Relaxed structures: In2Al4PSb5

Biaxial strain was applied to In2Al4PSb5 in the (001) plane. Positive strain is tensile. Indices refer to the conventional cell of the ordered crystal (Cm). The atoms and the rest of the lattice relaxed, so that the only stress is the imposed one.

In2Al4PSb5 (Cm), relaxed in PBEsol (VASP):
{"group": "Cm", "cell": {"a": 22.619, "b": 4.373, "c": 7.569, "beta": 109.48}, "sites": [["Al", "2a", 0.3252, 0.5, 0.4893], ["Al", "2a", 0.3371, 0, 0.0057], ["Al", "2a", 0.4964, 0.5, 0.9924], ["Al", "2a", 0.4991, 0, 0.5012], ["In", "2a", 0.1706, 0.5, 0.0242], ["In", "2a", 0.1716, 0, 0.4878], ["P", "2a", 0.2132, 0.5, 0.3822], ["Sb", "2a", 0.0385, 0, 0.3671], ["Sb", "2a", 0.0394, 0.5, 0.8757], ["Sb", "2a", 0.214, 0, 0.8801], ["Sb", "2a", 0.3721, 0.5, 0.8657], ["Sb", "2a", 0.3727, 0, 0.3785]]}

In2Al4PSb5 (Cm), -1.2% biaxial strain in the (001) plane, relaxed in HSE06 (VASP):
{"group": "Cm", "cell": {"a": 22.402, "b": 4.322, "c": 7.618, "beta": 109.2}, "sites": [["Al", "2a", 0.3259, 0.5, 0.491], ["Al", "2a", 0.337, 0, 0.0062], ["Al", "2a", 0.4965, 0.5, 0.9934], ["Al", "2a", 0.4991, 0, 0.5016], ["In", "2a", 0.1707, 0.5, 0.027], ["In", "2a", 0.1717, 0, 0.4902], ["P", "2a", 0.2135, 0.5, 0.3822], ["Sb", "2a", 0.0382, 0, 0.3652], ["Sb", "2a", 0.039, 0.5, 0.8732], ["Sb", "2a", 0.2137, 0, 0.8794], ["Sb", "2a", 0.3721, 0.5, 0.8647], ["Sb", "2a", 0.3726, 0, 0.376]]}

In2Al4PSb5 (Cm), -1.2% biaxial strain in the (001) plane, relaxed in PBEsol (VASP):
{"group": "Cm", "cell": {"a": 22.347, "b": 4.321, "c": 7.607, "beta": 109.13}, "sites": [["Al", "2a", 0.0006, 0.5, 0.4978], ["Al", "2a", 0.0035, 0, 0.0072], ["Al", "2a", 0.1627, 0.5, 0.9934], ["Al", "2a", 0.1745, 0, 0.5097], ["In", "2a", 0.3284, 0.5, 0.5098], ["In", "2a", 0.329, 0, 0.9722], ["P", "2a", 0.287, 0, 0.6176], ["Sb", "2a", 0.1274, 0.5, 0.6235], ["Sb", "2a", 0.1281, 0, 0.1365], ["Sb", "2a", 0.2863, 0.5, 0.1207], ["Sb", "2a", 0.4606, 0, 0.1264], ["Sb", "2a", 0.4618, 0.5, 0.6353]]}

In2Al4PSb5 (Cm), -1.2% biaxial strain in the (001) plane, relaxed in r2SCAN (VASP):
{"group": "Cm", "cell": {"a": 22.433, "b": 4.333, "c": 7.628, "beta": 109.16}, "sites": [["Al", "2a", 0.3258, 0.5, 0.491], ["Al", "2a", 0.3369, 0, 0.0061], ["Al", "2a", 0.4965, 0.5, 0.9931], ["Al", "2a", 0.4992, 0, 0.5014], ["In", "2a", 0.1707, 0.5, 0.0273], ["In", "2a", 0.1718, 0, 0.4902], ["P", "2a", 0.2137, 0.5, 0.3826], ["Sb", "2a", 0.0382, 0, 0.3649], ["Sb", "2a", 0.0389, 0.5, 0.873], ["Sb", "2a", 0.2137, 0, 0.8796], ["Sb", "2a", 0.3721, 0.5, 0.8647], ["Sb", "2a", 0.3726, 0, 0.3761]]}

In2Al4PSb5 (Cm), -2.4% biaxial strain in the (001) plane, relaxed in HSE06 (VASP):
{"group": "Cm", "cell": {"a": 22.13, "b": 4.27, "c": 7.655, "beta": 108.86}, "sites": [["Al", "2a", 0.0006, 0.5, 0.4977], ["Al", "2a", 0.0034, 0, 0.0064], ["Al", "2a", 0.1628, 0.5, 0.993], ["Al", "2a", 0.1739, 0, 0.508], ["In", "2a", 0.3283, 0.5, 0.5073], ["In", "2a", 0.329, 0, 0.9694], ["P", "2a", 0.2867, 0, 0.6174], ["Sb", "2a", 0.1275, 0.5, 0.6259], ["Sb", "2a", 0.1281, 0, 0.1374], ["Sb", "2a", 0.2866, 0.5, 0.1212], ["Sb", "2a", 0.461, 0, 0.129], ["Sb", "2a", 0.4621, 0.5, 0.6374]]}

In2Al4PSb5 (Cm), -2.4% biaxial strain in the (001) plane, relaxed in PBEsol (VASP):
{"group": "Cm", "cell": {"a": 22.076, "b": 4.268, "c": 7.647, "beta": 108.78}, "sites": [["Al", "2a", 0.3257, 0.5, 0.4911], ["Al", "2a", 0.3375, 0, 0.0073], ["Al", "2a", 0.4966, 0.5, 0.9932], ["Al", "2a", 0.4997, 0, 0.5032], ["In", "2a", 0.1713, 0.5, 0.0318], ["In", "2a", 0.1715, 0, 0.493], ["P", "2a", 0.2128, 0.5, 0.3828], ["Sb", "2a", 0.0378, 0, 0.362], ["Sb", "2a", 0.0395, 0.5, 0.8714], ["Sb", "2a", 0.2134, 0, 0.8788], ["Sb", "2a", 0.3716, 0.5, 0.861], ["Sb", "2a", 0.3726, 0, 0.3743]]}

In2Al4PSb5 (Cm), -2.4% biaxial strain in the (001) plane, relaxed in r2SCAN (VASP):
{"group": "Cm", "cell": {"a": 22.161, "b": 4.28, "c": 7.664, "beta": 108.81}, "sites": [["Al", "2a", 0.326, 0.5, 0.492], ["Al", "2a", 0.3371, 0, 0.0069], ["Al", "2a", 0.4966, 0.5, 0.9932], ["Al", "2a", 0.4995, 0, 0.5019], ["In", "2a", 0.1709, 0.5, 0.0312], ["In", "2a", 0.1717, 0, 0.4929], ["P", "2a", 0.2135, 0.5, 0.3831], ["Sb", "2a", 0.0379, 0, 0.3622], ["Sb", "2a", 0.039, 0.5, 0.8706], ["Sb", "2a", 0.2134, 0, 0.8791], ["Sb", "2a", 0.3718, 0.5, 0.8625], ["Sb", "2a", 0.3725, 0, 0.3741]]}

In2Al4PSb5 (Cm), -3.6% biaxial strain in the (001) plane, relaxed in HSE06 (VASP):
{"group": "Cm", "cell": {"a": 21.857, "b": 4.217, "c": 7.692, "beta": 108.51}, "sites": [["Al", "2a", 0.3263, 0.5, 0.493], ["Al", "2a", 0.3373, 0, 0.0078], ["Al", "2a", 0.4967, 0.5, 0.9937], ["Al", "2a", 0.4997, 0, 0.5029], ["In", "2a", 0.1713, 0.5, 0.0347], ["In", "2a", 0.1716, 0, 0.4957], ["P", "2a", 0.2132, 0.5, 0.3831], ["Sb", "2a", 0.0375, 0, 0.3598], ["Sb", "2a", 0.0391, 0.5, 0.8685], ["Sb", "2a", 0.2131, 0, 0.8785], ["Sb", "2a", 0.3716, 0.5, 0.8603], ["Sb", "2a", 0.3725, 0, 0.372]]}

In2Al4PSb5 (Cm), -3.6% biaxial strain in the (001) plane, relaxed in PBEsol (VASP):
{"group": "Cm", "cell": {"a": 21.804, "b": 4.216, "c": 7.689, "beta": 108.43}, "sites": [["Al", "2a", 0.0032, 0, 0.007], ["Al", "2a", 0.1623, 0.5, 0.992], ["Al", "2a", 0.1741, 0, 0.508], ["Al", "2a", 0.4999, 0, 0.4963], ["In", "2a", 0.3284, 0, 0.9634], ["In", "2a", 0.3287, 0.5, 0.5036], ["P", "2a", 0.2874, 0, 0.6162], ["Sb", "2a", 0.1275, 0.5, 0.6282], ["Sb", "2a", 0.1287, 0, 0.1417], ["Sb", "2a", 0.287, 0.5, 0.1211], ["Sb", "2a", 0.4603, 0, 0.1313], ["Sb", "2a", 0.4626, 0.5, 0.6413]]}

In2Al4PSb5 (Cm), -3.6% biaxial strain in the (001) plane, relaxed in r2SCAN (VASP):
{"group": "Cm", "cell": {"a": 21.888, "b": 4.228, "c": 7.702, "beta": 108.46}, "sites": [["Al", "2a", 0.3263, 0.5, 0.4929], ["Al", "2a", 0.3373, 0, 0.0076], ["Al", "2a", 0.4968, 0.5, 0.9929], ["Al", "2a", 0.4997, 0, 0.5022], ["In", "2a", 0.1712, 0.5, 0.0358], ["In", "2a", 0.1716, 0, 0.4963], ["P", "2a", 0.2134, 0.5, 0.3842], ["Sb", "2a", 0.0375, 0, 0.359], ["Sb", "2a", 0.0391, 0.5, 0.8678], ["Sb", "2a", 0.213, 0, 0.8793], ["Sb", "2a", 0.3716, 0.5, 0.8601], ["Sb", "2a", 0.3724, 0, 0.3719]]}

In2Al4PSb5 (Cm), -3.6% biaxial strain in the (001) plane, other dimensions held, relaxed in HSE06 (VASP):
{"group": "Cm", "cell": {"a": 21.857, "b": 4.217, "c": 7.553, "beta": 108.88}, "sites": [["Al", "2a", 0.326, 0.5, 0.4917], ["Al", "2a", 0.3376, 0, 0.0077], ["Al", "2a", 0.4966, 0.5, 0.9926], ["Al", "2a", 0.4996, 0, 0.5023], ["In", "2a", 0.1711, 0.5, 0.0321], ["In", "2a", 0.1713, 0, 0.4931], ["P", "2a", 0.2131, 0.5, 0.3837], ["Sb", "2a", 0.0376, 0, 0.3614], ["Sb", "2a", 0.0392, 0.5, 0.8703], ["Sb", "2a", 0.2135, 0, 0.879], ["Sb", "2a", 0.3717, 0.5, 0.8615], ["Sb", "2a", 0.3727, 0, 0.3746]]}

In2Al4PSb5 (Cm), -3.6% biaxial strain in the (001) plane, other dimensions held, relaxed in PBEsol (VASP):
{"group": "Cm", "cell": {"a": 21.804, "b": 4.216, "c": 7.539, "beta": 108.83}, "sites": [["Al", "2a", 0.0001, 0.5, 0.4971], ["Al", "2a", 0.0034, 0, 0.0086], ["Al", "2a", 0.1619, 0.5, 0.9917], ["Al", "2a", 0.1746, 0, 0.5094], ["In", "2a", 0.3285, 0, 0.9665], ["In", "2a", 0.329, 0.5, 0.5065], ["P", "2a", 0.2875, 0, 0.6155], ["Sb", "2a", 0.1273, 0.5, 0.6248], ["Sb", "2a", 0.1285, 0, 0.1401], ["Sb", "2a", 0.2864, 0.5, 0.1206], ["Sb", "2a", 0.4601, 0, 0.1293], ["Sb", "2a", 0.4626, 0.5, 0.6398]]}

In2Al4PSb5 (Cm), -3.6% biaxial strain in the (001) plane, other dimensions held, relaxed in r2SCAN (VASP):
{"group": "Cm", "cell": {"a": 21.888, "b": 4.228, "c": 7.565, "beta": 108.85}, "sites": [["Al", "2a", 0.3259, 0.5, 0.4918], ["Al", "2a", 0.3375, 0, 0.0075], ["Al", "2a", 0.4966, 0.5, 0.9921], ["Al", "2a", 0.4996, 0, 0.5017], ["In", "2a", 0.1711, 0.5, 0.0328], ["In", "2a", 0.1714, 0, 0.4935], ["P", "2a", 0.2133, 0.5, 0.3845], ["Sb", "2a", 0.0376, 0, 0.3608], ["Sb", "2a", 0.0392, 0.5, 0.8698], ["Sb", "2a", 0.2135, 0, 0.8795], ["Sb", "2a", 0.3717, 0.5, 0.8615], ["Sb", "2a", 0.3726, 0, 0.3745]]}
